Relaxed structures: Sr2TiNbO6

In Sr2TiNbO6, every Sr atom was replaced by Ca or Ba. Each began in the structure of Sr2TiNbO6, and the atoms and the lattice relaxed within its symmetry.

Ba2TiNbO6 (P4/mmm), relaxed in PBEsol (VASP):
{"group": "P4/mmm", "cell": {"a": 5.702, "c": 4.044}, "sites": [["Ba", "2f", 0, 0.5, 0], ["Nb", "1b", 0, 0, 0.5], ["O", "1a", 0, 0, 0], ["O", "1c", 0.5, 0.5, 0], ["O", "4k", 0.25, 0.25, 0.5], ["Ti", "1d", 0.5, 0.5, 0.5]]}

Ca2TiNbO6 (P4/mmm), held on the lattice of Sr2TiNbO6, relaxed in PBEsol (VASP):
{"group": "P4/mmm", "cell": {"a": 5.593, "c": 3.971}, "sites": [["Ca", "2f", 0, 0.5, 0], ["Nb", "1b", 0, 0, 0.5], ["O", "1a", 0, 0, 0], ["O", "1c", 0.5, 0.5, 0], ["O", "4k", 0.2512, 0.2512, 0.5], ["Ti", "1d", 0.5, 0.5, 0.5]]}
